Relaxed structures: Hg3Zn3S4Se2

One point defect at a time was put into Hg3Zn3S4Se2: Se vacancy (next to 4 Hg); Hg-on-Se antisite (next to 1 Hg and 3 Zn); Zn interstitial. The perfect cell has 36 atoms. Its lattice was held, and the atoms relaxed.

Hg3Zn3S4Se2 (Cm), relaxed in PBEsol:
{"group": "Cm", "cell": {"a": 14.901, "b": 3.999, "c": 9.668, "beta": 105.62}, "sites": [["Hg", "2a", 0.041, 0.5, 0.1062], ["Hg", "2a", 0.2276, 0, 0.4621], ["Hg", "2a", 0.2819, 0, 0.0391], ["S", "2a", 0.266, 0.5, 0.8725], ["S", "2a", 0.3341, 0.5, 0.5241], ["S", "2a", 0.4268, 0, 0.2568], ["S", "2a", 0.4813, 0, 0.8344], ["Se", "2a", 0.0901, 0, 0.5805], ["Se", "2a", 0.1562, 0, 0.1823], ["Zn", "2a", 0.109, 0.5, 0.7319], ["Zn", "2a", 0.394, 0.5, 0.7699], ["Zn", "2a", 0.4419, 0.5, 0.3901]]}

A neutral Se vacancy (next to 4 Hg) in Hg3Zn3S4Se2 (Cm), 36-atom cell, relaxed in PBEsol:
35
Lattice="-7.4507 -5.9987 0.0126 7.4507 -5.9987 -0.0126 -2.5883 0 9.3155" pbc="T T T"
Hg -3.231 -6.024 0.432
Hg 4.219 -3.973 0.42
Hg 3.464 -7.998 0.489
Hg 0.181 -2 0.982
Hg 0.883 -9.401 1.088
Hg 0.883 -6.596 1.088
Se -5.669 -5.88 1.563
Se 1.782 -4.118 1.551
S -1.52 -9.96 2.31
S -1.52 -6.037 2.31
S -1.973 -2 2.308
Zn -1.888 -7.998 3.542
Zn 5.589 -5.974 3.564
Zn -1.862 -4.024 3.577
Hg 2.141 -3.957 4.142
Hg -5.309 -6.041 4.154
S -3.835 -7.998 4.813
Hg 2.274 -7.998 4.763
S 3.62 -5.924 4.868
S -3.83 -4.074 4.881
Se -0.199 -7.998 5.396
Se -7.622 -6.011 5.382
Se -0.172 -3.987 5.369
Zn -0.33 -10.029 6.82
Zn -0.33 -5.968 6.82
Zn -0.294 -2 6.81
Zn -3.581 -7.998 7.134
Zn 3.827 -5.957 7.227
Zn -3.624 -4.041 7.24
S -2.459 -9.971 7.828
S -2.459 -6.026 7.828
S -2.481 -2 7.75
S -5.767 -7.998 8.126
S 1.608 -6.042 8.195
S -5.843 -3.956 8.208

A neutral Hg-on-Se antisite (next to 1 Hg and 3 Zn) in Hg3Zn3S4Se2 (Cm), 36-atom cell, relaxed in PBEsol:
36
Lattice="-7.4507 -5.9987 0.0126 7.4507 -5.9987 -0.0126 -2.5883 0 9.3155" pbc="T T T"
Hg 4.135 -3.972 0.342
Hg -3.316 -6.026 0.355
Hg 4.316 -7.998 0.565
Hg 0.393 -2 0.841
Se 1.748 -7.998 0.853
Hg 0.36 -10.205 1.101
Hg 0.36 -5.792 1.101
Se -5.502 -6.101 1.79
Se 1.949 -3.897 1.777
S -1.754 -10.067 2.412
S -1.754 -5.929 2.412
S -1.58 -2 2.482
Zn -1.599 -7.998 3.48
Hg 1.225 -7.998 3.531
Zn 5.503 -6.022 3.74
Zn -1.948 -3.976 3.752
Hg -5.035 -5.967 4.437
Hg 2.415 -4.03 4.425
S 3.442 -6.272 4.732
S -4.009 -3.726 4.744
S -3.566 -7.998 4.89
Se -7.533 -5.95 5.429
Se -0.082 -4.048 5.416
Hg -0.194 -7.998 5.931
Zn -0.235 -2 6.762
Zn 3.793 -6.06 6.983
Zn -3.658 -3.938 6.996
Zn -0.34 -10.274 7.205
Zn -3.448 -7.998 7.213
Zn -0.34 -5.723 7.205
S -2.438 -2 7.684
S -2.557 -10.146 7.805
S -2.557 -5.85 7.805
S -5.688 -7.998 8.094
S 1.737 -6.021 8.185
S -5.714 -3.977 8.198
